Relaxed structures: MgCd2HgSe4

In MgCd2HgSe4, every Mg atom was replaced by Be or Zn. Each began in the structure of MgCd2HgSe4, and the atoms and the lattice relaxed within its symmetry.

MgCd2HgSe4 (Pmm2), relaxed in r2SCAN (our DFT code):
{"group": "Pmm2", "cell": {"a": 4.321, "b": 8.608, "c": 6.095}, "sites": [["Cd", "2g", 0, 0.2545, 0.0004], ["Hg", "1c", 0.5, 0, 0.497], ["Mg", "1d", 0.5, 0.5, 0.5041], ["Se", "1a", 0, 0, 0.7562], ["Se", "1b", 0, 0.5, 0.7354], ["Se", "2h", 0.5, 0.2586, 0.2532]]}

MgCd2HgSe4 (Pmm2), relaxed in PBEsol (our DFT code):
{"group": "Pmm2", "cell": {"a": 4.297, "b": 8.548, "c": 6.051}, "sites": [["Cd", "2g", 0, 0.2539, 0.0006], ["Hg", "1c", 0.5, 0, 0.4983], ["Mg", "1d", 0.5, 0.5, 0.5036], ["Se", "1a", 0, 0, 0.7553], ["Se", "1b", 0, 0.5, 0.7379], ["Se", "2h", 0.5, 0.2568, 0.2519]]}

MgCd2HgSe4 (Pmm2), relaxed in PBEsol+U (VASP):
{"group": "Pmm2", "cell": {"a": 4.302, "b": 8.558, "c": 6.057}, "sites": [["Cd", "2g", 0, 0.2542, 0.0006], ["Hg", "1c", 0.5, 0, 0.4982], ["Mg", "1d", 0.5, 0.5, 0.5036], ["Se", "1a", 0, 0, 0.7555], ["Se", "1b", 0, 0.5, 0.737], ["Se", "2h", 0.5, 0.2573, 0.2523]]}

MgCd2HgSe4 (Pmm2), relaxed in rMS-RPBEl (VASP):
{"group": "Pmm2", "cell": {"a": 4.366, "b": 8.682, "c": 6.153}, "sites": [["Cd", "2g", 0, 0.254, 0.0006], ["Hg", "1c", 0.5, 0, 0.499], ["Mg", "1d", 0.5, 0.5, 0.5032], ["Se", "1a", 0, 0, 0.754], ["Se", "1b", 0, 0.5, 0.7366], ["Se", "2h", 0.5, 0.2567, 0.253]]}

BeCd2HgSe4 (Pmm2), relaxed in r2SCAN (our DFT code):
{"group": "Pmm2", "cell": {"a": 4.117, "b": 8.329, "c": 5.969}, "sites": [["Be", "1d", 0.5, 0.5, 0.4918], ["Cd", "2g", 0, 0.2734, 0.9978], ["Hg", "1c", 0.5, 0, 0.4961], ["Se", "1a", 0, 0, 0.7784], ["Se", "1b", 0, 0.5, 0.6877], ["Se", "2h", 0.5, 0.2806, 0.2752]]}

BeCd2HgSe4 (Pmm2), relaxed in PBEsol+U (VASP):
{"group": "Pmm2", "cell": {"a": 4.095, "b": 8.259, "c": 5.928}, "sites": [["Be", "1d", 0.5, 0.5, 0.4932], ["Cd", "2g", 0, 0.2742, 0.998], ["Hg", "1c", 0.5, 0, 0.4973], ["Se", "1a", 0, 0, 0.7782], ["Se", "1b", 0, 0.5, 0.6854], ["Se", "2h", 0.5, 0.2804, 0.2749]]}

ZnCd2HgSe4 (Pmm2), relaxed in PBEsol (our DFT code):
{"group": "Pmm2", "cell": {"a": 4.217, "b": 8.458, "c": 5.992}, "sites": [["Cd", "2g", 0, 0.2613, 0.9995], ["Hg", "1c", 0.5, 0, 0.4981], ["Se", "1a", 0, 0, 0.7643], ["Se", "1b", 0, 0.5, 0.7177], ["Se", "2h", 0.5, 0.2651, 0.2609], ["Zn", "1d", 0.5, 0.5, 0.4992]]}

ZnCd2HgSe4 (Pmm2), relaxed in PBEsol+U (VASP):
{"group": "Pmm2", "cell": {"a": 4.215, "b": 8.451, "c": 5.991}, "sites": [["Cd", "2g", 0, 0.2623, 0.9995], ["Hg", "1c", 0.5, 0, 0.4977], ["Se", "1a", 0, 0, 0.7651], ["Se", "1b", 0, 0.5, 0.7146], ["Se", "2h", 0.5, 0.2666, 0.2621], ["Zn", "1d", 0.5, 0.5, 0.4995]]}

ZnCd2HgSe4 (Pmm2), relaxed in rMS-RPBEl (VASP):
{"group": "Pmm2", "cell": {"a": 4.285, "b": 8.594, "c": 6.098}, "sites": [["Cd", "2g", 0, 0.261, 0.9995], ["Hg", "1c", 0.5, 0, 0.4996], ["Se", "1a", 0, 0, 0.7624], ["Se", "1b", 0, 0.5, 0.7183], ["Se", "2h", 0.5, 0.2643, 0.2614], ["Zn", "1d", 0.5, 0.5, 0.498]]}
